Relaxed structures: IrPtSi2

In IrPtSi2, one Ir atom in 8 was replaced by Ag or In. All runs used one cell of 32 atoms, in which the atoms and the lattice relaxed.

Ag substituting for Ir in IrPtSi2 (P21/m), 1 in 8, relaxed in PBEsol (VASP):
32
Lattice="-5.415 0 -5.9908 5.459 0 -6.0328 5.437 -7.1504 -0.021" pbc="T T T"
Ir 0.035 -0.831 -10.829
Pt 2.757 -4.43 -10.196
Si 6.38 -6.257 -9.472
Si 0.925 -2.666 -9.525
Si 4.569 -4.462 -8.527
Si -0.868 -0.901 -8.506
Pt 8.245 -6.257 -7.871
Pt 2.701 -6.257 -7.83
Pt 2.741 -2.654 -7.843
Ir 5.47 -6.257 -7.2
Ir 0.028 -2.758 -7.209
Ir 5.465 -2.605 -7.23
Si 7.12 -4.47 -6.559
Si 1.768 -4.41 -6.493
Si -3.669 -0.953 -6.472
Si 1.683 -0.892 -6.538
Si 3.769 -6.257 -5.53
Si 9.125 -6.257 -5.472
Si -1.626 -2.709 -5.503
Si 3.811 -2.653 -5.524
Ir 5.448 -4.464 -4.856
Ir 0.013 -4.532 -4.817
Ir 0.011 -0.899 -4.835
Pt 2.717 -4.454 -4.226
Pt -2.72 -0.908 -4.205
Pt 2.735 -0.933 -4.184
Si 6.448 -6.257 -3.603
Si 0.903 -2.697 -3.513
Si 4.483 -4.433 -2.604
Si -0.954 -0.93 -2.583
Pt 2.719 -2.709 -1.831
Ag 5.462 -6.257 -1.128

In substituting for Ir in IrPtSi2 (P21/m), 1 in 8, relaxed in PBEsol (VASP):
32
Lattice="-5.4699 0 -6.0009 5.5018 0 -6.0317 5.4858 -7.1618 -0.0154" pbc="T T T"
Ir 0.026 -0.793 -10.858
Pt 2.776 -4.4 -10.16
Si 6.435 -6.267 -9.45
Si 0.928 -2.657 -9.55
Si 4.595 -4.474 -8.519
Si -0.891 -0.897 -8.503
Pt 2.707 -6.267 -7.809
Pt 8.272 -6.267 -7.831
Pt 2.765 -2.615 -7.846
Ir 5.486 -6.267 -7.199
Ir 0.032 -2.771 -7.225
Ir 5.518 -2.6 -7.24
Si 7.162 -4.488 -6.568
Si 1.676 -0.884 -6.552
Si 1.847 -4.349 -6.475
Si -3.639 -1.022 -6.459
Si 3.794 -6.267 -5.527
Si -1.623 -2.73 -5.51
Si 3.862 -2.642 -5.525
Si 9.088 -6.267 -5.392
Ir 5.487 -4.447 -4.894
Ir 0.001 -0.925 -4.878
Ir 0.01 -4.579 -4.842
Pt 2.723 -4.456 -4.218
Pt -2.763 -0.915 -4.202
Pt 2.76 -0.971 -4.144
Si 6.5 -6.267 -3.635
Si 0.912 -2.714 -3.533
Si 4.529 -4.397 -2.664
Si -0.956 -0.975 -2.649
Pt 2.749 -2.756 -1.83
In 5.513 -6.267 -1.081
